Relaxed structures: ZrTa2

One point defect at a time was put into ZrTa2: Ta-on-Zr antisite; Zr-on-Ta antisite. The perfect cell has 24 atoms. Its lattice was held, and the atoms relaxed.

ZrTa2 (Fd-3m), relaxed in r2SCAN+SOC:
{"group": "Fd-3m", "origin": 2, "cell": {"a": 7.846}, "sites": [["Ta", "16d", 0, 0, 0.5], ["Zr", "8a", 0.125, 0.125, 0.125]]}

A neutral Ta-on-Zr antisite in ZrTa2 (Fd-3m), 24-atom cell, relaxed in r2SCAN:
{"group": "P-43m", "cell": {"a": 7.851}, "sites": [["Ta", "1b", 0.5, 0.5, 0.5], ["Ta", "4e", 0.1257, 0.1257, 0.1257], ["Ta", "12i", 0.1307, 0.3781, 0.3781], ["Zr", "3d", 0, 0, 0.5], ["Zr", "4e", 0.252, 0.252, 0.748]]}

A neutral Ta-on-Zr antisite in ZrTa2 (Fd-3m), 24-atom cell, relaxed in PBEsol:
{"group": "P-43m", "cell": {"a": 7.783}, "sites": [["Ta", "1b", 0.5, 0.5, 0.5], ["Ta", "4e", 0.1254, 0.1254, 0.1254], ["Ta", "12i", 0.1297, 0.3775, 0.3775], ["Zr", "3d", 0, 0, 0.5], ["Zr", "4e", 0.252, 0.252, 0.748]]}

A neutral Ta-on-Zr antisite in ZrTa2 (Fd-3m), 24-atom cell, relaxed in r2SCAN+SOC:
{"group": "P-43m", "cell": {"a": 7.846}, "sites": [["Ta", "1b", 0.5, 0.5, 0.5], ["Ta", "4e", 0.1255, 0.1255, 0.1255], ["Ta", "12i", 0.13, 0.3777, 0.3777], ["Zr", "3d", 0, 0, 0.5], ["Zr", "4e", 0.2521, 0.2521, 0.7479]]}

A neutral Zr-on-Ta antisite in ZrTa2 (Fd-3m), 24-atom cell, relaxed in r2SCAN:
{"group": "R-3m", "cell": {"a": 11.103, "c": 13.599}, "sites": [["Ta", "9e", 0, 0.5, 0], ["Ta", "18g", 0, 0.2501, 0.5], ["Ta", "18h", 0.0834, 0.1667, 0.1736], ["Zr", "3a", 0, 0, 0], ["Zr", "6c", 0, 0, 0.3772], ["Zr", "18h", 0.0035, 0.5017, 0.3749]]}

A neutral Zr-on-Ta antisite in ZrTa2 (Fd-3m), 24-atom cell, relaxed in PBEsol:
{"group": "R-3m", "cell": {"a": 11.007, "c": 13.481}, "sites": [["Ta", "9e", 0, 0.5, 0], ["Ta", "18g", 0, 0.2499, 0.5], ["Ta", "18h", 0.0835, 0.167, 0.1715], ["Zr", "3a", 0, 0, 0], ["Zr", "6c", 0, 0, 0.3765], ["Zr", "18h", 0.0031, 0.5016, 0.375]]}

A neutral Zr-on-Ta antisite in ZrTa2 (Fd-3m), 24-atom cell, relaxed in r2SCAN+SOC:
{"group": "R-3m", "cell": {"a": 11.096, "c": 13.59}, "sites": [["Ta", "9e", 0, 0.5, 0], ["Ta", "18g", 0, 0.2503, 0.5], ["Ta", "18h", 0.0834, 0.1668, 0.1724], ["Zr", "3a", 0, 0, 0], ["Zr", "6c", 0, 0, 0.3766], ["Zr", "18h", 0.004, 0.502, 0.3751]]}
